Relaxed structures: GeSiO4

In GeSiO4, every Si atom was replaced by Ti or Sn. Each began in the structure of GeSiO4, and the atoms and the lattice relaxed within its symmetry.

GeTiO4 (F-43m), relaxed in PBE (VASP):
{"group": "F-43m", "cell": {"a": 8.22}, "sites": [["Ge", "4d", 0.25, 0.25, 0.75], ["O", "16e", 0.127, 0.127, 0.627], ["Ti", "4b", 0, 0, 0.5]]}

GeSnO4 (F-43m), unstable to distortion according to a learned potential, relaxed in PBE (VASP):
{"group": "F-43m", "cell": {"a": 8.455}, "sites": [["Ge", "4d", 0.25, 0.25, 0.75], ["O", "16e", 0.1314, 0.1314, 0.6314], ["Sn", "4b", 0, 0, 0.5]]}

GeTiO4 (F-43m), held on the lattice of GeSiO4, relaxed in PBE (VASP):
{"group": "F-43m", "cell": {"a": 7.724}, "sites": [["Ge", "4d", 0.25, 0.25, 0.75], ["O", "16e", 0.127, 0.127, 0.627], ["Ti", "4b", 0, 0, 0.5]]}
